Fe5Co2Pd (I-4m2)

Fe5Co2Pd was modelled from Fe5Co2Ni (F222; itself made from Fe by substitution) by replacing Ni by Pd.

The geometry is from PBEsol (VASP, 450 eV cutoff) under symmetry constraints. Single-point runs followed with r2SCAN (GPAW). Values from the machine-learned potential MACE-MPA-0 follow a separate relaxation.

Computing times, on virtual CPUs of a shared Intel Xeon server
Method | k-points | One run
PBEsol (VASP) | 9×9×9 | not given
r2SCAN (GPAW) | 9×9×9 | 54 min on 8 CPUs
MACE-MPA-0 | n/a | under 1 s on 1 CPU
PBEsol+DMFT (w2dynamics) | 10×10×10 | not given
One run is the wall time to compute the 8-atom cell from scratch, at fixed geometry with those k-points, plus any analysis of its bands, orbitals and charges, which differs between methods. DMFT's k-points and times are for primitive cells, which can have fewer atoms, and one run covers its bands and all the iterations of its loop.

The cell's proportions changed by 52% as it relaxed. The density of states is a broadened average over interpolated bands, and can be 20% or more from the value at the Fermi level itself. The spins were started parallel, and another order may lie lower.

The crystal is tetragonal (I-4m2). Its primitive cell in extended XYZ format, in Å:
8
Lattice="0 2.8145 5.8441 2.8145 0 5.8441 2.8145 2.8145 0" pbc="T T T"
Fe 0 0 0
Fe 4.222 4.222 10.159
Fe 2.815 2.814 8.771
Fe 4.222 4.222 7.373
Fe 2.815 2.814 2.917
Co 1.407 1.407 4.275
Co 1.407 1.407 1.569
Pd 2.815 2.814 5.844

Property | PBEsol | MACE-MPA-0 | r2SCAN
Formation energy (eV/atom) | 0.055 | 0.033 | n/a
Spin moment per atom (μB) | 2.08 | n/a | 2.23
Volume per atom (Å³) | 11.57 | 12.31 | n/a
Bulk modulus (GPa) | n/a | 180 | n/a
Density of states at E_F (states/eV per atom) | 0.95 | n/a | 0.68

It has no band gap in PBEsol, and the states at the Fermi level are mainly Fe d and Co d. The force field EAM has no result, as it relaxes the parent to another structure. Dynamical mean-field theory (PBEsol+DMFT in w2dynamics; U = 7.3 eV and J = 0.88 eV on Co d; U = 6.6 eV and J = 0.82 eV on Fe d; U = 5.1 eV and J = 0.7 eV on Pd d) describes the paramagnet at 600 K. Such results depend on U and J. The paramagnet is a bad metal, in which d electrons of Fe scatter too strongly to form quasiparticles, so it has no mass enhancement. It has unscreened d moments of up to 2.3 μB.

At 0 K, MACE-MPA-0 finds no imaginary vibration in a supercell of 64 atoms. In PBEsol it is unstable against its elements.